Relaxed structures: MoWS4

A uniaxial stress strained a sheet of MoWS4 in its plane, at right angles to a shortest lattice vector. Positive strain is tensile. The atoms and the rest of the lattice relaxed, so that the only stress is the imposed one.

A sheet of MoWS4, +3% uniaxial strain in its plane, at right angles to a shortest lattice vector, relaxed in PBE (GPAW):
6
Lattice="5.6839 0 0 0 3.1652 0 0 0 16.1339" pbc="T T F"
S 3.79 0 6.513
S 0.954 1.583 6.512
Mo 0 0 8.067
W 2.827 1.583 8.067
S 3.79 0 9.621
S 0.954 1.583 9.622

A sheet of MoWS4, +4.5% uniaxial strain in its plane, at right angles to a shortest lattice vector, relaxed in PBE (GPAW):
6
Lattice="5.7667 0 0 0 3.1561 0 0 0 16.1339" pbc="T T F"
S 3.845 0 6.52
S 0.97 1.578 6.518
Mo 5.765 0 8.067
W 2.865 1.578 8.067
S 3.845 0 9.614
S 0.97 1.578 9.616

A sheet of MoWS4, +4.5% uniaxial strain in its plane, at right angles to a shortest lattice vector, other dimensions held, relaxed in PBE (GPAW):
6
Lattice="5.7667 0 0 0 3.1852 0 0 0 16.1339" pbc="T T F"
S 3.844 0 6.524
S 0.97 1.593 6.523
Mo 0 0 8.067
W 2.866 1.593 8.067
S 3.844 0 9.61
S 0.97 1.593 9.611
